Relaxed structures: Na2US3

Films of Na2US3 with (010) faces were cut to different thicknesses. Each has the bulk's composition, and bare surfaces. Indices refer to the conventional cell of the ordered crystal (C2/m). On the cubic axes of the simpler crystal in which Na and U aren't told apart, (010) is of the type {110}. The in-plane lattice was held at the bulk's, and all atoms relaxed.

Na2US3 (C2/m), spin-polarized, relaxed in PBEsol:
{"group": "C2/m", "cell": {"a": 6.854, "b": 11.863, "c": 6.947, "beta": 109.29}, "sites": [["Na", "2a", 0, 0, 0], ["Na", "2d", 0, 0.5, 0.5], ["Na", "4h", 0, 0.1596, 0.5], ["S", "4i", 0.2226, 0.5, 0.229], ["S", "8j", 0.246, 0.3226, 0.7717], ["U", "4g", 0, 0.3328, 0]]}

The (010) surface of Na2US3 (C2/m), 5.9 Å film, spin-polarized, relaxed in PBEsol:
12
Lattice="6.9474 0 0 -2.2645 6.4692 0 0 0 17.2097" pbc="T T F"
S 4.929 1.413 6.465
S -0.246 5.057 6.465
Na 2.341 3.235 6.695
U 0 0 6.821
Na 3.474 0 8.605
S 1.136 1.584 8.605
Na -1.132 3.235 8.605
S 3.546 4.885 8.605
U 0 0 10.388
Na 2.341 3.235 10.515
S 4.929 1.413 10.745
S -0.246 5.057 10.745

The (010) surface of Na2US3 (C2/m), 11.9 Å film, spin-polarized, relaxed in PBEsol:
24
Lattice="6.9474 0 0 -2.2645 6.4692 0 0 0 23.1413" pbc="T T F"
S 4.927 1.42 6.435
S -0.244 5.049 6.435
U 0 0 6.8
Na 2.341 3.235 6.76
Na -1.132 3.235 8.441
Na 3.474 0 8.458
S 1.101 1.501 8.59
S 3.582 4.968 8.59
U 0 0 10.631
Na 2.341 3.235 10.551
S 4.809 1.596 10.685
S -0.126 4.873 10.685
S 1.006 1.638 12.457
U -1.132 3.235 12.511
S 3.677 4.831 12.457
Na 3.474 0 12.59
S 4.714 1.733 14.551
S -0.031 4.736 14.551
Na 0 0 14.7
Na 2.341 3.235 14.684
U -1.132 3.235 16.341
Na 3.474 0 16.381
S 0.888 1.814 16.707
S 3.795 4.655 16.707
